Relaxed structures: ZrNb3C4

In ZrNb3C4, every Nb atom was replaced by Ta or W. Each began in the structure of ZrNb3C4, and the atoms and the lattice relaxed within its symmetry.

ZrTa3C4 (R-3m), relaxed in PBEsol:
{"group": "R-3m", "cell": {"a": 3.174, "c": 31.157}, "sites": [["C", "6c", 0, 0, 0.1259], ["C", "6c", 0, 0, 0.3782], ["Ta", "3b", 0, 0, 0.5], ["Ta", "6c", 0, 0, 0.2483], ["Zr", "3a", 0, 0, 0]]}

ZrW3C4 (R-3m), held on the lattice of ZrNb3C4, relaxed in PBEsol:
{"group": "R-3m", "cell": {"a": 3.182, "c": 31.201}, "sites": [["C", "6c", 0, 0, 0.127], ["C", "6c", 0, 0, 0.3801], ["W", "3b", 0, 0, 0.5], ["W", "6c", 0, 0, 0.2475], ["Zr", "3a", 0, 0, 0]]}
